Relaxed structures: YCoO3

In YCoO3, every Co atom was replaced by V or Ni. Each began in the structure of YCoO3, and the atoms and the lattice relaxed within its symmetry.

YCoO3 (Pnma), relaxed in PBE:
{"group": "Pnma", "cell": {"a": 5.495, "b": 7.399, "c": 5.152}, "sites": [["Co", "4b", 0, 0, 0.5], ["O", "4c", 0.0298, 0.25, 0.6025], ["O", "8d", 0.1983, 0.0511, 0.1914], ["Y", "4c", 0.0745, 0.75, 0.9791]]}

YVO3 (Pnma), spin-polarized, relaxed in PBE:
{"group": "Pnma", "cell": {"a": 5.629, "b": 7.637, "c": 5.273}, "sites": [["O", "4c", 0.0421, 0.25, 0.6124], ["O", "8d", 0.1969, 0.0566, 0.1927], ["V", "4b", 0, 0, 0.5], ["Y", "4c", 0.0688, 0.75, 0.9808]]}
